Relaxed structures: CdGa2Te4

Biaxial strain was applied to CdGa2Te4 in the (001) plane. Positive strain is tensile. The atoms and the rest of the lattice relaxed, so that the only stress is the imposed one.

CdGa2Te4 (I-4), +1.2% biaxial strain in the (001) plane, relaxed in PBEsol (GPAW):
{"group": "I-4", "cell": {"a": 6.165, "c": 11.647}, "sites": [["Cd", "2a", 0, 0, 0], ["Ga", "2b", 0, 0, 0.5], ["Ga", "2c", 0, 0.5, 0.25], ["Te", "8g", 0.2226, 0.7476, 0.6398]]}

CdGa2Te4 (I-4), +2.4% biaxial strain in the (001) plane, relaxed in PBEsol (GPAW):
{"group": "I-4", "cell": {"a": 6.238, "c": 11.488}, "sites": [["Cd", "2a", 0, 0, 0], ["Ga", "2b", 0, 0, 0.5], ["Ga", "2c", 0, 0.5, 0.25], ["Te", "8g", 0.2246, 0.7499, 0.6398]]}

CdGa2Te4 (I-4), +3.6% biaxial strain in the (001) plane, relaxed in PBEsol (GPAW):
{"group": "I-4", "cell": {"a": 6.312, "c": 11.319}, "sites": [["Cd", "2a", 0, 0, 0], ["Ga", "2b", 0, 0, 0.5], ["Ga", "2c", 0, 0.5, 0.25], ["Te", "8g", 0.2264, 0.7521, 0.64]]}

CdGa2Te4 (I-4), +3.6% biaxial strain in the (001) plane, other dimensions held, relaxed in PBEsol (GPAW):
{"group": "I-4", "cell": {"a": 6.312, "c": 11.799}, "sites": [["Cd", "2a", 0, 0, 0], ["Ga", "2b", 0, 0, 0.5], ["Ga", "2c", 0, 0.5, 0.25], ["Te", "8g", 0.2293, 0.7554, 0.6371]]}
